Relaxed structures: La2BiTe

One point defect at a time was put into La2BiTe: Bi-on-Te antisite; La interstitial. The perfect cell has 32 atoms. Its lattice was held, and the atoms relaxed.

A neutral Bi-on-Te antisite in La2BiTe (I41/amd), 32-atom cell, relaxed in r2SCAN:
{"group": "I-42m", "cell": {"a": 9.303, "c": 26.33}, "sites": [["Bi", "2a", 0, 0, 0], ["Bi", "4c", 0, 0.5, 0], ["Bi", "4e", 0, 0, 0.25], ["Bi", "8i", 0.2496, 0.2496, 0.3748], ["La", "4e", 0, 0, 0.125], ["La", "4e", 0, 0, 0.3744], ["La", "8h", 0, 0.5, 0.1246], ["La", "8i", 0.2489, 0.2489, 0.9994], ["La", "8i", 0.25, 0.25, 0.2505], ["Te", "2b", 0, 0, 0.5], ["Te", "4d", 0, 0.5, 0.25], ["Te", "8i", 0.2497, 0.2497, 0.6251]]}

A neutral Bi-on-Te antisite in La2BiTe (I41/amd), 32-atom cell, relaxed in PBEsol:
{"group": "I-42m", "cell": {"a": 9.157, "c": 25.919}, "sites": [["Bi", "2a", 0, 0, 0], ["Bi", "4c", 0, 0.5, 0], ["Bi", "4e", 0, 0, 0.2502], ["Bi", "8i", 0.2497, 0.2497, 0.3749], ["La", "4e", 0, 0, 0.125], ["La", "4e", 0, 0, 0.3751], ["La", "8h", 0, 0.5, 0.1251], ["La", "8i", 0.2498, 0.2498, 0], ["La", "8i", 0.25, 0.25, 0.25], ["Te", "2b", 0, 0, 0.5], ["Te", "4d", 0, 0.5, 0.25], ["Te", "8i", 0.2498, 0.2498, 0.6251]]}

A neutral La interstitial in La2BiTe (I41/amd), 32-atom cell, relaxed in r2SCAN:
{"group": "C2", "cell": {"a": 13.156, "b": 13.156, "c": 14.717, "beta": 116.55}, "sites": [["Bi", "4c", 0.058, 0.3084, 0.8764], ["Bi", "4c", 0.0628, 0.0629, 0.3714], ["Bi", "4c", 0.0629, 0.8184, 0.8711], ["Bi", "4c", 0.0712, 0.5642, 0.3863], ["La", "2a", 0, 0.6686, 0], ["La", "4c", 0.0575, 0.064, 0.8739], ["La", "4c", 0.06, 0.3142, 0.3727], ["La", "4c", 0.0612, 0.5516, 0.8526], ["La", "4c", 0.0639, 0.8129, 0.3771], ["La", "4c", 0.1807, 0.0611, 0.6145], ["La", "4c", 0.1866, 0.5592, 0.6299], ["La", "4c", 0.1873, 0.3151, 0.1239], ["La", "4c", 0.2068, 0.829, 0.1397], ["Te", "4c", 0.1842, 0.0703, 0.1213], ["Te", "4c", 0.1847, 0.3099, 0.6179], ["Te", "4c", 0.1876, 0.811, 0.6256], ["Te", "4c", 0.211, 0.5575, 0.1452]]}

A neutral La interstitial in La2BiTe (I41/amd), 32-atom cell, relaxed in PBEsol:
{"group": "C2", "cell": {"a": 12.95, "b": 12.95, "c": 14.487, "beta": 116.55}, "sites": [["Bi", "4c", 0.0607, 0.31, 0.8766], ["Bi", "4c", 0.0623, 0.063, 0.3724], ["Bi", "4c", 0.0658, 0.8209, 0.8676], ["Bi", "4c", 0.0689, 0.5636, 0.3841], ["La", "2a", 0, 0.679, 0], ["La", "4c", 0.0585, 0.0652, 0.8743], ["La", "4c", 0.0609, 0.3136, 0.3742], ["La", "4c", 0.0611, 0.5547, 0.8578], ["La", "4c", 0.0647, 0.813, 0.38], ["La", "4c", 0.1829, 0.0617, 0.618], ["La", "4c", 0.1859, 0.3118, 0.1257], ["La", "4c", 0.1879, 0.5605, 0.6293], ["La", "4c", 0.2018, 0.8228, 0.1383], ["Te", "4c", 0.185, 0.0662, 0.1219], ["Te", "4c", 0.1854, 0.3108, 0.6189], ["Te", "4c", 0.1887, 0.8115, 0.6265], ["Te", "4c", 0.2059, 0.5549, 0.1393]]}
